Orthorhombic CaScAl4 from first principles

This crystal was modelled from LaAl2 (Fd-3m) by making a 2 + 2 superlattice of La and Sc (001) planes, then replacing La by Ca.

r2SCAN: meta-GGA DFT (VASP), gave the structure
PBEsol: plane-wave DFT (VASP), relaxed for itself
SevenNet-l3i5: machine-learned potential, relaxed for itself

Computing times, on virtual CPUs of a shared Intel Xeon server
Method | k-points | One run
r2SCAN (VASP) | 6×6×4 | 3.6 min on 2 CPUs
PBEsol (VASP) | 6×6×4 | 4.6 min on 1 CPU
SevenNet-l3i5 | n/a | under 1 s on 1 CPU
One run is the wall time to compute the 12-atom cell from scratch, at fixed geometry with those k-points, plus any analysis of its bands, orbitals and charges, which differs between methods.

The density of states is a broadened average over interpolated bands, and can be 20% or more from the value at the Fermi level itself.

data_CaScAl4
_symmetry_space_group_name_H-M 'Pmma'
_symmetry_Int_Tables_number 51
_cell_length_a 5.444
_cell_length_b 5.535
_cell_length_c 7.751
_cell_angle_alpha 90
_cell_angle_beta 90
_cell_angle_gamma 90
loop_
_atom_site_label
_atom_site_fract_x
_atom_site_fract_y
_atom_site_fract_z
Al1 0 0 0
Al2 0 0.5 0.5
Al3 0.25 0.2594 0.2375
Sc1 0.75 0.5 0.1219
Ca1 0.25 0 0.6245

Property | Method and value
Formation energy (eV/atom) | r2SCAN gives −0.424, PBEsol gives −0.392, SevenNet-l3i5 gives −0.391
Volume per atom (Å³) | r2SCAN gives 19.46, PBEsol gives 19.24, SevenNet-l3i5 gives 19.76
Bulk modulus (GPa) | SevenNet-l3i5 gives 65
Density of states within 0.4 eV of E_F (states/eV per atom) | r2SCAN gives 0.48, PBEsol gives 0.53

It has no band gap in r2SCAN, and the states at the Fermi level are mainly Sc d and Al p.

At 0 K, SevenNet-l3i5 finds no imaginary vibration in a supercell of 48 atoms.